Relaxed structures: SnSSe

Sheets with different numbers of (0001) layers were taken from layered SnSSe, stacked as in the bulk. Indices refer to the conventional cell of the ordered crystal (P63mc). Each sheet stands free in vacuum, and its atoms and in-plane lattice relaxed.

A sheet of SnSSe (P63mc), 2 layers, relaxed in PBE+D3(BJ) (VASP):
6
Lattice="3.749 0 0 -1.8745 3.2468 0 0 0 21.9667" pbc="T T F"
Se 0 0 6.488
Sn 0 2.165 8.108
S 1.875 1.082 9.571
Se 0 0 12.395
Sn 1.875 1.082 14.015
S 0 2.165 15.475

A sheet of SnSSe (P63mc), 4 layers, relaxed in PBE+D3(BJ) (VASP):
12
Lattice="3.7516 0 0 -1.8758 3.249 0 0 0 33.7484" pbc="T T F"
Se 0 0 6.492
Sn 0 2.166 8.111
S 1.876 1.083 9.572
Se 0 0 12.389
Sn 1.876 1.083 14.007
S 0 2.166 15.466
Se 0 0 18.282
Sn 0 2.166 19.901
S 1.876 1.083 21.359
Se 0 0 24.173
Sn 1.876 1.083 25.792
S 0 2.166 27.25
